Relaxed structures: K2AgAlCl6

In K2AgAlCl6, every Al atom was replaced by In or Lu. Each began in the structure of K2AgAlCl6, and the atoms and the lattice relaxed within its symmetry.

K2AgInCl6 (Fm-3m), unstable to distortion according to a learned potential, relaxed in PBE (Quantum ESPRESSO):
{"group": "Fm-3m", "cell": {"a": 10.494}, "sites": [["Ag", "4b", 0, 0, 0.5], ["Cl", "24e", 0, 0, 0.243], ["In", "4a", 0, 0, 0], ["K", "8c", 0.25, 0.25, 0.25]]}

K2AgLuCl6 (Fm-3m), unstable to distortion according to a learned potential, relaxed in PBE (Quantum ESPRESSO):
{"group": "Fm-3m", "cell": {"a": 10.583}, "sites": [["Ag", "4b", 0, 0, 0.5], ["Cl", "24e", 0, 0, 0.2426], ["K", "8c", 0.25, 0.25, 0.25], ["Lu", "4a", 0, 0, 0]]}
